Relaxed structures: MnGa4

In MnGa4, one Mn atom in 6 was replaced by Ge or As. All runs used one cell of 30 atoms, in which the atoms and the lattice relaxed.

Ge substituting for Mn in MnGa4 (R-3m), 1 in 6, spin-polarized, relaxed in PBEsol:
30
Lattice="0.0023 -5.6426 -5.6325 -5.6839 5.503 0.1419 5.7569 5.4327 -5.4248" pbc="T T T"
Ge 0.069 5.844 -10.331
Ga 1.56 3.913 -9.861
Ga 3.746 1.182 -9.622
Mn 2.678 2.635 -8.231
Ga 1.467 -1.626 -6.895
Ga 1.41 1.234 -6.859
Ga 4.247 1.323 -6.928
Ga 4.364 3.945 -6.863
Ga -1.394 4.027 -6.908
Ga 1.401 4.091 -6.893
Ga -1.327 -1.609 -6.829
Ga -1.369 1.196 -6.832
Ga 1.485 6.843 -6.771
Mn 0.091 -0.182 -5.5
Mn -0.018 5.427 -5.471
Ga 4.166 3.993 -4.297
Ga -1.403 -1.477 -4.075
Ga -3.676 1.337 -4.145
Ga 1.53 1.262 -4.138
Ga -1.335 4.066 -4.052
Ga 1.438 4.093 -4.089
Ga -1.107 1.307 -4.014
Ga -4.169 4.014 -3.956
Ga -1.464 6.787 -4.028
Ga 1.173 6.916 -3.98
Mn -2.603 2.692 -2.653
Mn 2.876 2.705 -2.725
Ga -1.463 1.063 -1.375
Ga -4.293 4.06 -1.345
Ga -4.105 6.633 -1.286

Ge substituting for Mn in MnGa4 (R-3m), 1 in 6, spin-polarized, relaxed in r2SCAN (doubtful):
30
Lattice="0.0023 -5.7683 -5.7432 -5.7341 5.6004 0.1699 5.7757 5.4689 -5.4465" pbc="T T T"
Ge 0.046 5.894 -10.376
Ga 1.484 3.88 -10
Ga 3.792 1.205 -9.732
Mn 2.678 2.642 -8.326
Ga 1.479 -1.667 -6.995
Ga 4.233 1.278 -6.99
Ga 4.363 3.934 -6.964
Ga -1.32 -1.672 -6.941
Ga -1.388 1.184 -6.911
Ga 1.394 1.218 -6.942
Ga -1.44 4.042 -6.941
Ga 1.36 4.087 -6.95
Ga 1.503 6.861 -6.797
Mn 0.074 -0.219 -5.56
Mn -0.033 5.478 -5.506
Ga 4.201 4.012 -4.376
Ga -1.46 -1.495 -4.17
Ga 1.532 1.263 -4.196
Ga -3.728 1.392 -4.189
Ga -1.131 1.308 -4.057
Ga -1.347 4.101 -4.058
Ga 1.42 4.115 -4.102
Ga -4.188 4.082 -3.987
Ga -1.491 6.849 -4.022
Ga 1.182 6.966 -3.973
Mn 2.884 2.724 -2.731
Mn -2.636 2.709 -2.642
Ga -1.433 1.039 -1.38
Ga -4.332 4.069 -1.359
Ga -4.18 6.679 -1.253

As substituting for Mn in MnGa4 (R-3m), 1 in 6, spin-polarized, relaxed in PBEsol:
{"group": "C2", "cell": {"a": 13.674, "b": 7.867, "c": 9.569, "beta": 95.58}, "sites": [["As", "2b", 0, 0.8117, 0.5], ["Ga", "4c", 0.0128, 0.5028, 0.2574], ["Ga", "4c", 0.0141, 0.0365, 0.2578], ["Ga", "4c", 0.0765, 0.7587, 0.9084], ["Ga", "4c", 0.0784, 0.2598, 0.9268], ["Ga", "4c", 0.0864, 0.2657, 0.4232], ["Ga", "4c", 0.1226, 0.779, 0.3272], ["Ga", "4c", 0.1505, 0.0017, 0.5539], ["Ga", "4c", 0.1569, 0.5216, 0.5708], ["Ga", "4c", 0.1714, 0.9951, 0.0944], ["Ga", "4c", 0.1756, 0.5081, 0.079], ["Ga", "4c", 0.2069, 0.2365, 0.7421], ["Ga", "4c", 0.2385, 0.7527, 0.7478], ["Mn", "2a", 0, 0.0039, 0], ["Mn", "4c", 0.1549, 0.507, 0.8311], ["Mn", "4c", 0.1889, 0.5017, 0.323]]}

As substituting for Mn in MnGa4 (R-3m), 1 in 6, spin-polarized, relaxed in r2SCAN (doubtful):
{"group": "C2", "cell": {"a": 13.852, "b": 8.093, "c": 9.611, "beta": 95.06}, "sites": [["As", "2b", 0, 0.8228, 0.5], ["Ga", "4c", 0.0009, 0.0521, 0.7296], ["Ga", "4c", 0.0122, 0.4866, 0.2536], ["Ga", "4c", 0.0781, 0.7509, 0.9129], ["Ga", "4c", 0.0834, 0.2576, 0.9344], ["Ga", "4c", 0.1031, 0.7752, 0.2901], ["Ga", "4c", 0.1129, 0.2567, 0.4064], ["Ga", "4c", 0.1453, 0.0087, 0.5625], ["Ga", "4c", 0.163, 0.5184, 0.5734], ["Ga", "4c", 0.1714, 0.0002, 0.0937], ["Ga", "4c", 0.1783, 0.5052, 0.0785], ["Ga", "4c", 0.2129, 0.2418, 0.7413], ["Ga", "4c", 0.2313, 0.7606, 0.7516], ["Mn", "2a", 0, 0.9999, 0], ["Mn", "4c", 0.1562, 0.5046, 0.8287], ["Mn", "4c", 0.1873, 0.5047, 0.3259]]}
